Relaxed structures: GaTaSe4

In GaTaSe4, every Ga atom was replaced by Al or In. Each began in the structure of GaTaSe4, and the atoms and the lattice relaxed within its symmetry.

AlTaSe4 (P2/m), held on the lattice of GaTaSe4, relaxed in PBE+D3(BJ) (VASP):
{"group": "P2/m", "cell": {"a": 5.857, "b": 3.531, "c": 6.506, "beta": 91.67}, "sites": [["Al", "1f", 0, 0.5, 0.5], ["Se", "2m", 0.2446, 0, 0.67], ["Se", "2n", 0.2681, 0.5, 0.1676], ["Ta", "1a", 0, 0, 0]]}
